Relaxed structures: Sc2InGaO6

In Sc2InGaO6, every Sc atom was replaced by Al, Lu or Bi. Each began in the structure of Sc2InGaO6, and the atoms and the lattice relaxed within its symmetry.

Sc2InGaO6 (P-3m1), relaxed in LDA (VASP):
{"group": "P-3m1", "cell": {"a": 3.34, "c": 12.265}, "sites": [["Ga", "1b", 0, 0, 0.5], ["In", "1a", 0, 0, 0], ["O", "2c", 0, 0, 0.2563], ["O", "2d", "1/3", "2/3", 0.572], ["O", "2d", "1/3", "2/3", 0.9148], ["Sc", "2d", "1/3", "2/3", 0.7436]]}

Al2InGaO6 (P-3m1), relaxed in LDA (VASP):
{"group": "P-3m1", "cell": {"a": 3.139, "c": 11.734}, "sites": [["Al", "2d", "1/3", "2/3", 0.7423], ["Ga", "1b", 0, 0, 0.5], ["In", "1a", 0, 0, 0], ["O", "2c", 0, 0, 0.2575], ["O", "2d", "1/3", "2/3", 0.5808], ["O", "2d", "1/3", "2/3", 0.9034]]}

Lu2InGaO6 (P-3m1), unstable to distortion according to a learned potential, relaxed in LDA (VASP):
{"group": "P-3m1", "cell": {"a": 3.46, "c": 12.436}, "sites": [["Ga", "1b", 0, 0, 0.5], ["In", "1a", 0, 0, 0], ["Lu", "2d", "1/3", "2/3", 0.7443], ["O", "2c", 0, 0, 0.2554], ["O", "2d", "1/3", "2/3", 0.5682], ["O", "2d", "1/3", "2/3", 0.92]]}

Bi2InGaO6 (P-3m1), unstable to distortion according to a learned potential, relaxed in LDA (VASP):
{"group": "P-3m1", "cell": {"a": 3.568, "c": 13.007}, "sites": [["Bi", "2d", "1/3", "2/3", 0.7568], ["Ga", "1b", 0, 0, 0.5], ["In", "1a", 0, 0, 0], ["O", "2c", 0, 0, 0.1982], ["O", "2d", "1/3", "2/3", 0.5633], ["O", "2d", "1/3", "2/3", 0.9296]]}

Al2InGaO6 (P-3m1), held on the lattice of Sc2InGaO6, relaxed in LDA (VASP):
{"group": "P-3m1", "cell": {"a": 3.34, "c": 12.265}, "sites": [["Al", "2d", "1/3", "2/3", 0.7438], ["Ga", "1b", 0, 0, 0.5], ["In", "1a", 0, 0, 0], ["O", "2c", 0, 0, 0.2562], ["O", "2d", "1/3", "2/3", 0.5808], ["O", "2d", "1/3", "2/3", 0.9065]]}
